Relaxed structures: PdZn5

Films of PdZn5 with (010) faces were cut to different thicknesses. Each has the bulk's composition, and bare surfaces. The in-plane lattice was held at the bulk's, and all atoms relaxed.

PdZn5 (Cmmm), relaxed in r2SCAN:
{"group": "Cmmm", "cell": {"a": 3.834, "b": 11.604, "c": 3.745}, "sites": [["Pd", "2a", 0, 0, 0], ["Zn", "2c", 0, 0.5, 0.5], ["Zn", "4i", 0, 0.3336, 0], ["Zn", "4j", 0, 0.1681, 0.5]]}

PdZn5 (Cmmm), relaxed in PBEsol:
{"group": "Cmmm", "cell": {"a": 3.814, "b": 11.545, "c": 3.731}, "sites": [["Pd", "2a", 0, 0, 0], ["Zn", "2c", 0, 0.5, 0.5], ["Zn", "4i", 0, 0.3338, 0], ["Zn", "4j", 0, 0.1682, 0.5]]}

The (010) surface of PdZn5 (Cmmm), 5.8 Å film, relaxed in r2SCAN:
6
Lattice="3.7464 0 0 0 3.8326 0 0 0 16.8716" pbc="T T F"
Zn 0 0 6.493
Zn 1.873 1.916 6.498
Zn 1.873 0 8.436
Pd 0 1.916 8.436
Zn 0 0 10.378
Zn 1.873 1.916 10.374

The (010) surface of PdZn5 (Cmmm), 5.8 Å film, relaxed in PBEsol:
6
Lattice="3.7307 0 0 0 3.8131 0 0 0 16.8716" pbc="T T F"
Zn 0 0 6.496
Zn 1.865 1.907 6.502
Zn 1.865 0 8.436
Pd 0 1.907 8.436
Zn 0 0 10.375
Zn 1.865 1.907 10.37

The (010) surface of PdZn5 (Cmmm), 11.5 Å film, relaxed in r2SCAN:
12
Lattice="3.7464 0 0 0 3.8326 0 0 0 22.6318" pbc="T T F"
Zn 0 0 6.488
Zn 1.873 1.916 6.493
Zn 1.873 0 8.414
Pd 0 1.916 8.447
Zn 0 0 10.358
Zn 1.873 1.916 10.38
Zn 1.873 0 12.251
Zn 0 1.916 12.273
Pd 0 0 14.185
Zn 1.873 1.916 14.218
Zn 1.873 0 16.138
Zn 0 1.916 16.144

The (010) surface of PdZn5 (Cmmm), 11.5 Å film, relaxed in PBEsol:
12
Lattice="3.7307 0 0 0 3.8131 0 0 0 22.6318" pbc="T T F"
Zn 0 0 6.5
Zn 1.865 1.907 6.505
Zn 1.865 0 8.424
Pd 0 1.907 8.458
Zn 0 0 10.36
Zn 1.865 1.907 10.385
Zn 1.865 0 12.247
Zn 0 1.907 12.272
Pd 0 0 14.174
Zn 1.865 1.907 14.207
Zn 1.865 0 16.127
Zn 0 1.907 16.132

The (010) surface of PdZn5 (Cmmm), 17.3 Å film, relaxed in r2SCAN:
18
Lattice="3.7464 0 0 0 3.8326 0 0 0 28.392" pbc="T T F"
Zn 0 0 6.443
Zn 1.873 1.916 6.447
Zn 1.873 0 8.387
Pd 0 1.916 8.412
Zn 0 0 10.334
Zn 1.873 1.916 10.348
Zn 1.873 0 12.241
Zn 0 1.916 12.269
Pd 0 0 14.196
Zn 1.873 1.916 14.196
Zn 0 1.916 16.123
Zn 1.873 0 16.151
Zn 1.873 1.916 18.044
Zn 0 0 18.058
Zn 1.873 0 20.005
Pd 0 1.916 19.98
Zn 0 0 21.949
Zn 1.873 1.916 21.945

The (010) surface of PdZn5 (Cmmm), 17.3 Å film, relaxed in PBEsol:
18
Lattice="3.7307 0 0 0 3.8131 0 0 0 28.392" pbc="T T F"
Zn 0 0 6.47
Zn 1.865 1.907 6.473
Zn 1.865 0 8.41
Pd 0 1.907 8.436
Zn 0 0 10.348
Zn 1.865 1.907 10.365
Zn 1.865 0 12.249
Zn 0 1.907 12.279
Pd 0 0 14.196
Zn 1.865 1.907 14.196
Zn 1.865 0 16.143
Zn 0 1.907 16.113
Zn 0 0 18.044
Zn 1.865 1.907 18.027
Zn 1.865 0 19.982
Pd 0 1.907 19.956
Zn 0 0 21.922
Zn 1.865 1.907 21.919
